Relaxed structures: Rb2Sn2O3

Biaxial strain was applied to Rb2Sn2O3 in the (0001) plane. Positive strain is tensile. The atoms and the rest of the lattice relaxed, so that the only stress is the imposed one.

Rb2Sn2O3 (R-3m), -0.5% biaxial strain in the (0001) plane, relaxed in PBE (VASP):
{"group": "R-3m", "cell": {"a": 6.207, "c": 15.357}, "sites": [["O", "9d", 0, 0.5, 0.5], ["Rb", "3a", 0, 0, 0], ["Rb", "3b", 0, 0, 0.5], ["Sn", "6c", 0, 0, 0.2352]]}

Rb2Sn2O3 (R-3m), +0.5% biaxial strain in the (0001) plane, relaxed in PBE (VASP):
{"group": "R-3m", "cell": {"a": 6.269, "c": 15.32}, "sites": [["O", "9d", 0, 0.5, 0.5], ["Rb", "3a", 0, 0, 0], ["Rb", "3b", 0, 0, 0.5], ["Sn", "6c", 0, 0, 0.2345]]}

Rb2Sn2O3 (R-3m), +1% biaxial strain in the (0001) plane, relaxed in PBE (VASP):
{"group": "R-3m", "cell": {"a": 6.3, "c": 15.304}, "sites": [["O", "9d", 0, 0.5, 0.5], ["Rb", "3a", 0, 0, 0], ["Rb", "3b", 0, 0, 0.5], ["Sn", "6c", 0, 0, 0.2342]]}

Rb2Sn2O3 (R-3m), +1% biaxial strain in the (0001) plane, other dimensions held, relaxed in PBE (VASP):
{"group": "R-3m", "cell": {"a": 6.3, "c": 15.338}, "sites": [["O", "9d", 0, 0.5, 0.5], ["Rb", "3a", 0, 0, 0], ["Rb", "3b", 0, 0, 0.5], ["Sn", "6c", 0, 0, 0.234]]}
